Relaxed structures: TaWTe4

Sheets with different numbers of (100) layers were taken from layered TaWTe4, stacked as in the bulk. Indices refer to the conventional cell of the ordered crystal (Cm). On the hexagonal axes of the simpler crystal in which Ta and W aren't told apart, (100) is of the type {0001}. Each sheet stands free in vacuum, and its atoms and in-plane lattice relaxed.

A sheet of TaWTe4 (Cm), 1 layer, relaxed in PBE+D3(BJ) (GPAW):
6
Lattice="6.1532 0 0 0 3.5484 0 0 0 16.7574" pbc="T T F"
Te 1.039 1.774 6.454
Te 4.088 0 6.605
Ta 0.11 0 8.377
W 2.969 1.774 8.377
Te 4.088 0 10.15
Te 1.039 1.774 10.301

A sheet of TaWTe4 (Cm), 2 layers, relaxed in PBE+D3(BJ) (GPAW):
12
Lattice="6.1658 0 0 0 3.5618 0 0 0 23.4603" pbc="T T F"
Te 1.057 1.781 6.448
Te 4.1 0 6.601
Ta 0.114 0 8.363
W 2.986 1.781 8.378
Te 4.11 0 10.124
Te 1.043 1.781 10.259
Te 6.147 0 13.204
Te 3.051 1.781 13.329
W 1.932 0 15.078
Ta 5.214 1.781 15.093
Te 3.039 1.781 16.862
Te 6.163 0 17.007
